Monoclinic In2VF6 from first principles

In2VF6 was built from In2TiF6 (C2/m) by replacing Ti by V.

How was it computed?
GPAW relaxed the cell in PBEsol, with GPAW's PBE PAW data sets, plane waves to 600 eV, Gaussian smearing of 0.02 eV. A copy was also relaxed with the machine-learned potential PET-OMat-S.

Computing times, on virtual CPUs of a shared Intel Xeon server
Method | k-points | One run
PBEsol (GPAW) | 6×6×5 | 2.6 min on 6 CPUs
HSE06 (VASP) | 3×3×3 | not given
PET-OMat-S | n/a | under 1 s on 1 CPU
One run is the wall time to compute the 9-atom cell from scratch, at fixed geometry with those k-points, plus any analysis of its bands, orbitals and charges, which differs between methods.

PBEsol often misses the gap of magnetic compounds like this one. Optical values are for the mean permittivity over polarisations, from direct transitions, broadened by 0.1 eV or more, and lack excitons, local fields and phonons. They have a k-mesh of their own (8×8×8), which can leave them a few per cent off. In tests on transparent crystals, the index at 589 nm was typically 11% too high in PBEsol and 6% too high in r2SCAN. Where d or f shells are partly filled, semilocal DFT can put their empty levels several eV too low, or make an insulator a metal, and the spectrum is then far off. In tests on known crystals, the index and extinction at 193 nm were typically 0.1 off, and at times 0.6. The spins were started parallel, and another order may lie lower.

What does the calculation predict?
Property | PBEsol | PET-OMat-S
Formation energy (eV/atom) | −2.296 | n/a
Spin moment per atom (μB) | 0.11 | n/a
Volume per atom (Å³) | 16.23 | 18.91
Reflectance at 589 nm (%) | 12.4 | n/a
Refractive index at 589 nm | 2.06 | n/a
Extinction coefficient at 193 nm | 0.98 | n/a

It has no band gap in PBEsol.

What is known of its stability?
At 0 K, PET-OMat-S finds it unstable, with imaginary vibration at the zone centre (down to 102i cm⁻¹).

Where are the atoms?
The crystal is monoclinic (C2/m). Its primitive cell in POSCAR format:
In2VF6
1.0
3.3001 -3.7059 -0.0029
3.3001 3.7059 -0.0029
-2.3829 0 5.9751
F V In
6 1 2
Direct
0.2932 0.2932 0.0104
0.7068 0.7068 0.9896
0.8995 0.2435 0.2253
0.1005 0.7565 0.7747
0.7565 0.1005 0.7747
0.2435 0.8995 0.2253
0 0 0
0.3595 0.3595 0.6664
0.6405 0.6405 0.3336

V has 6 F at 1.85 to 1.91 Å; In has 4 F at 2.41 to 2.52 Å.